Crystal record: VRu3 (Pmm2)

VRu3 was built from MoRu3 (Pmm2) by replacing Mo by V.

How was it computed?
Our DFT code relaxed the cell in r2SCAN, with our DFT code's soft PAW datasets, plane waves to 500 eV, Gaussian smearing of 0.1 eV. A copy was also relaxed with PBEsol (our DFT code).

Computing times, on virtual CPUs of a shared AMD EPYC server
Method | k-points | One run
r2SCAN (our DFT code) | 13×8×8 | 56 s on 1 CPU
r2SCAN (VASP) | 13×8×8 | not given
PBEsol (our DFT code) | 13×8×8 | 36 s on 1 CPU
TPSS (VASP) | 13×8×8 | not given
OFR2 (VASP) | 13×8×8 | not given
HSE06 (our DFT code) | 11×7×7 | 80 s on 2 CPUs
HISS (our DFT code) | 11×7×7 | 84 s on 2 CPUs
One run is the wall time to compute the 4-atom cell from scratch, at fixed geometry with those k-points, plus any analysis of its bands, orbitals and charges, which differs between methods.

The plasma energy is the unscreened one, from the bands' slopes on the Fermi surface, which was sampled on a fine grid of its own, and not on the k-mesh. It is not the plasmon's energy, which is shifted by transitions between bands. Among metals that have been measured, Drude fits to optical data mostly come within 10% of such values for simple and noble metals. They are up to about 40% lower for transition metals and their compounds, and lower still for strongly correlated ones. The mean over directions is a root mean square. The product ρλ of resistivity and mean free path follows from the Fermi surface alone, which was sampled on a fine grid of its own, and not on the k-mesh. It assumes one mean free path λ for all electrons, and gives neither ρ nor λ by itself. The smaller it is, the less resistivity a thin film's or wire's surfaces add. As a guide to real films it is rough: among metals that have been measured, fits to resistivity against thickness match it for some, and are larger for most, at times tenfold. The mean over directions is a harmonic one.

What does the calculation predict?
Method | Formation energy (eV/atom) | Volume per atom (Å³) | Drude plasma energy (mean over directions), in eV | Resistivity times mean free path, ρλ (mean over directions), in 10⁻¹⁶ Ω m²
r2SCAN | −0.107 | 13.44 | 5.52 | 7.80
PBEsol | −0.092 | 13.25 | 5.68 | 6.63

It has no band gap in r2SCAN, and the states at the Fermi level are mainly Ru d and V d. It has none in HSE06 or HISS either.

What has been measured?
A sample of this composition has been made, with a cell that fits P63/mmc (quoted by Raub et al., 1963).

What is known of its stability?
At 0 K, the machine-learned potential MACE-MPA-0 finds no imaginary vibration in a supercell of 64 atoms.

Where are the atoms?
The crystal is orthorhombic (Pmm2). Its primitive cell in extended XYZ format, in Å:
4
Lattice="2.7544 0 0 0 4.241 0 0 0 4.6017" pbc="T T T"
V 0 0 4.506
Ru 0 2.12 1.554
Ru 1.377 0 2.249
Ru 1.377 2.12 3.924